Fe4Co3Pd (I41/amd)

The starting structure is that of CoFe (Pm-3m), with 1/4 of the Co replaced by Pd in one ordered arrangement.

The geometry is from PBEsol (our DFT code, 420 eV cutoff) under symmetry constraints. Values from the machine-learned potential PET-OMat-S and r2SCAN (our DFT code) follow a separate relaxation.

Computing times, on virtual CPUs of a shared AMD EPYC server
Method | k-points | One run
PBEsol (our DFT code) | 8×8×8 | 2.3 min on 6 CPUs
r2SCAN (our DFT code) | 8×8×8 | 2.1 min on 2 CPUs
TM (VASP) | 8×8×8 | not given
PET-OMat-S | n/a | under 1 s on 1 CPU
PBEsol+DMFT (w2dynamics) | 6×6×6 | not given
One run is the wall time to compute the 16-atom cell from scratch, at fixed geometry with those k-points, plus any analysis of its bands, orbitals and charges, which differs between methods. DMFT's k-points and times are for primitive cells, which can have fewer atoms, and one run covers its bands and all the iterations of its loop.

The spins were started parallel, and another order may lie lower.

The crystal is tetragonal (I41/amd). Its primitive cell in POSCAR format:
Fe4Co3Pd
1.0
-2.8742 2.8742 5.6233
2.8742 -2.8742 5.6233
2.8742 2.8742 -5.6233
Fe Co Pd
8 6 2
Direct
0.6055 0.125 0.9805
0.875 0.3945 0.0195
0.1445 0.625 0.0195
0.375 0.8555 0.9805
0.1445 0.125 0.5195
0.375 0.3945 0.5195
0.6055 0.625 0.4805
0.875 0.8555 0.4805
0.9938 0.4938 0.5
0.25 0.75 0.5
0.5062 0.0062 0.5
0.5 0.5 0
0.7562 0.7562 0
0.2438 0.2438 0
0.75 0.25 0.5
0 0 0

At 0 K, PBEsol finds almost no stiffness against one strain, though r2SCAN finds no imaginary vibration at the zone centre. In PBEsol it is unstable against its elements.

Formation energy (eV/atom): PBEsol gives 0.045, PET-OMat-S gives 0.007, r2SCAN gives −0.132
Spin moment per atom (μB): PBEsol gives 2.09, r2SCAN gives 2.28
Volume per atom (Å³): PBEsol gives 11.61, PET-OMat-S gives 12.16, r2SCAN gives 12.11
Bulk modulus (GPa): PET-OMat-S gives 169, r2SCAN gives 187

It has no band gap in PBEsol, and the states at the Fermi level are mainly Fe d. Dynamical mean-field theory (PBEsol+DMFT in w2dynamics; U = 7.3 eV and J = 0.88 eV on Co d; U = 6.6 eV and J = 0.82 eV on Fe d; U = 5.1 eV and J = 0.7 eV on Pd d) describes the paramagnet at 600 K. Such results depend on U and J. The paramagnet is a bad metal, in which d electrons of Fe scatter too strongly to form quasiparticles, so it has no mass enhancement. It has unscreened d moments of up to 2.4 μB.